Relaxed structures: InNbF6

In InNbF6, every In atom was replaced by Na, K or Ga. Each began in the structure of InNbF6, and the atoms and the lattice relaxed within its symmetry.

InNbF6 (Fm-3m), relaxed in PBEsol (VASP):
{"group": "Fm-3m", "cell": {"a": 9.27}, "sites": [["F", "24e", 0, 0, 0.2944], ["In", "4a", 0, 0, 0], ["Nb", "4b", 0, 0, 0.5]]}

InNbF6 (Fm-3m), relaxed in r2SCAN (VASP):
{"group": "Fm-3m", "cell": {"a": 9.314}, "sites": [["F", "24e", 0, 0, 0.2951], ["In", "4a", 0, 0, 0], ["Nb", "4b", 0, 0, 0.5]]}

InNbF6 (Fm-3m), relaxed in N12 (VASP):
{"group": "Fm-3m", "cell": {"a": 9.327}, "sites": [["F", "24e", 0, 0, 0.297], ["In", "4a", 0, 0, 0], ["Nb", "4b", 0, 0, 0.5]]}

InNbF6 (Fm-3m), relaxed in AM05 (SIESTA):
{"group": "Fm-3m", "cell": {"a": 9.351}, "sites": [["F", "24e", 0, 0, 0.2955], ["In", "4a", 0, 0, 0], ["Nb", "4b", 0, 0, 0.5]]}

NaNbF6 (Fm-3m), relaxed in HSE06 (VASP) (doubtful: two programs disagree under PBEsol):
{"group": "Fm-3m", "cell": {"a": 8.395}, "sites": [["F", "24e", 0, 0, 0.2742], ["Na", "4a", 0, 0, 0], ["Nb", "4b", 0, 0, 0.5]]}

NaNbF6 (Fm-3m), relaxed in PBEsol (VASP) (doubtful: two programs disagree under PBEsol):
{"group": "Fm-3m", "cell": {"a": 8.387}, "sites": [["F", "24e", 0, 0, 0.2731], ["Na", "4a", 0, 0, 0], ["Nb", "4b", 0, 0, 0.5]]}

NaNbF6 (Fm-3m), relaxed in r2SCAN (VASP) (doubtful: two programs disagree under PBEsol):
{"group": "Fm-3m", "cell": {"a": 8.316}, "sites": [["F", "24e", 0, 0, 0.2709], ["Na", "4a", 0, 0, 0], ["Nb", "4b", 0, 0, 0.5]]}

NaNbF6 (Fm-3m), relaxed in N12 (VASP):
{"group": "Fm-3m", "cell": {"a": 8.349}, "sites": [["F", "24e", 0, 0, 0.2735], ["Na", "4a", 0, 0, 0], ["Nb", "4b", 0, 0, 0.5]]}

NaNbF6 (Fm-3m), relaxed in AM05 (SIESTA):
{"group": "Fm-3m", "cell": {"a": 8.472}, "sites": [["F", "24e", 0, 0, 0.2746], ["Na", "4a", 0, 0, 0], ["Nb", "4b", 0, 0, 0.5]]}

KNbF6 (Fm-3m), relaxed in HSE06 (VASP):
{"group": "Fm-3m", "cell": {"a": 9.122}, "sites": [["F", "24e", 0, 0, 0.2921], ["K", "4a", 0, 0, 0], ["Nb", "4b", 0, 0, 0.5]]}

KNbF6 (Fm-3m), relaxed in PBEsol (VASP):
{"group": "Fm-3m", "cell": {"a": 9.07}, "sites": [["F", "24e", 0, 0, 0.2901], ["K", "4a", 0, 0, 0], ["Nb", "4b", 0, 0, 0.5]]}

KNbF6 (Fm-3m), relaxed in r2SCAN (VASP):
{"group": "Fm-3m", "cell": {"a": 9.067}, "sites": [["F", "24e", 0, 0, 0.2897], ["K", "4a", 0, 0, 0], ["Nb", "4b", 0, 0, 0.5]]}

KNbF6 (Fm-3m), relaxed in N12 (VASP):
{"group": "Fm-3m", "cell": {"a": 9.074}, "sites": [["F", "24e", 0, 0, 0.2915], ["K", "4a", 0, 0, 0], ["Nb", "4b", 0, 0, 0.5]]}

KNbF6 (Fm-3m), relaxed in AM05 (SIESTA):
{"group": "Fm-3m", "cell": {"a": 9.152}, "sites": [["F", "24e", 0, 0, 0.2912], ["K", "4a", 0, 0, 0], ["Nb", "4b", 0, 0, 0.5]]}

GaNbF6 (Fm-3m), relaxed in HSE06 (VASP):
{"group": "Fm-3m", "cell": {"a": 9.104}, "sites": [["F", "24e", 0, 0, 0.2915], ["Ga", "4a", 0, 0, 0], ["Nb", "4b", 0, 0, 0.5]]}

GaNbF6 (Fm-3m), relaxed in r2SCAN (VASP):
{"group": "Fm-3m", "cell": {"a": 9.001}, "sites": [["F", "24e", 0, 0, 0.288], ["Ga", "4a", 0, 0, 0], ["Nb", "4b", 0, 0, 0.5]]}

GaNbF6 (Fm-3m), relaxed in N12 (VASP):
{"group": "Fm-3m", "cell": {"a": 9.003}, "sites": [["F", "24e", 0, 0, 0.2897], ["Ga", "4a", 0, 0, 0], ["Nb", "4b", 0, 0, 0.5]]}

GaNbF6 (Fm-3m), relaxed in AM05 (SIESTA):
{"group": "Fm-3m", "cell": {"a": 9.045}, "sites": [["F", "24e", 0, 0, 0.2886], ["Ga", "4a", 0, 0, 0], ["Nb", "4b", 0, 0, 0.5]]}

NaNbF6 (Fm-3m), held on the lattice of InNbF6, relaxed in HSE06 (VASP):
{"group": "Fm-3m", "cell": {"a": 9.423}, "sites": [["F", "24e", 0, 0, 0.2977], ["Na", "4a", 0, 0, 0], ["Nb", "4b", 0, 0, 0.5]]}

NaNbF6 (Fm-3m), held on the lattice of InNbF6, relaxed in PBEsol (VASP):
{"group": "Fm-3m", "cell": {"a": 9.27}, "sites": [["F", "24e", 0, 0, 0.2935], ["Na", "4a", 0, 0, 0], ["Nb", "4b", 0, 0, 0.5]]}

NaNbF6 (Fm-3m), held on the lattice of InNbF6, relaxed in r2SCAN (VASP):
{"group": "Fm-3m", "cell": {"a": 9.315}, "sites": [["F", "24e", 0, 0, 0.2941], ["Na", "4a", 0, 0, 0], ["Nb", "4b", 0, 0, 0.5]]}

NaNbF6 (Fm-3m), held on the lattice of InNbF6, relaxed in N12 (VASP):
{"group": "Fm-3m", "cell": {"a": 9.328}, "sites": [["F", "24e", 0, 0, 0.296], ["Na", "4a", 0, 0, 0], ["Nb", "4b", 0, 0, 0.5]]}

NaNbF6 (Fm-3m), held on the lattice of InNbF6, relaxed in AM05 (SIESTA):
{"group": "Fm-3m", "cell": {"a": 9.351}, "sites": [["F", "24e", 0, 0, 0.2947], ["Na", "4a", 0, 0, 0], ["Nb", "4b", 0, 0, 0.5]]}
